Crystal record: Li8PbGeO8 (Amm2)

Li8PbGeO8 was derived from Li4GeO4 (Cmcm) by replacing 50% of the Ge by Si in an ordered pattern, then replacing Si by Pb.

Method
PBE: plane-wave DFT (VASP), gave the structure
PBEsol0: hybrid DFT (VASP), at the PBE geometry
SevenNet-0: machine-learned potential, relaxed for itself

Computing times, on virtual CPUs of a shared server
Method | k-points | One run
PBE (VASP) | 4×4×3 | not given
r2SCAN (GPAW) | 4×4×3 | 10 min on 4 CPUs
PBEsol0 (VASP) | 2×2×2 | not given
SevenNet-0 | n/a | under 1 s on 1 CPU
One run is the wall time to compute the 18-atom cell from scratch, at fixed geometry with those k-points, plus any analysis of its bands, orbitals and charges, which differs between methods.

Spin-orbit coupling is left out of the properties listed below, though the crystal holds Pb.

Structure
The crystal is orthorhombic (Amm2). Its primitive cell in fractional coordinates:
a, b, c = 5.496, 5.496, 6.349 Å; α, β, γ = 90°, 90°, 84.59°
Li 0.8833 0.4074 0.75
Li 0.124 0.5832 0.25
Li 0.8394 0.8437 0.013
Li 0.1563 0.1606 0.487
Li 0.1563 0.1606 0.013
Li 0.8394 0.8437 0.487
Li 0.4168 0.876 0.25
Li 0.5926 0.1167 0.75
O 0.7226 0.6582 0.25
O 0.2533 0.2917 0.75
O 0.7879 0.2121 0.0114
O 0.1937 0.8063 0.4744
O 0.7879 0.2121 0.4886
O 0.1937 0.8063 0.0256
O 0.3418 0.2774 0.25
O 0.7083 0.7467 0.75
Pb 0.3477 0.6523 0.75
Ge 0.655 0.345 0.25

Ge has 4 O at 1.80 to 1.81 Å; Pb has 4 O at 2.09 to 2.10 Å.

Stability
At 0 K, SevenNet-0 finds no imaginary vibration at the zone centre.

Properties
Property | Method and value
Band gap (eV) | PBE gives 1.93, PBEsol0 gives 4.15
Formation energy (eV/atom) | PBE gives −1.817, SevenNet-0 gives −1.808
Volume per atom (Å³) | PBE gives 10.61, SevenNet-0 gives 10.72
Bulk modulus (GPa) | SevenNet-0 gives 67
Harmonic-mean electron mass (m_e) | PBE gives 0.644

In PBE the gap is direct; the valence edge is mainly O p; the conduction edge is mainly O p and Pb s.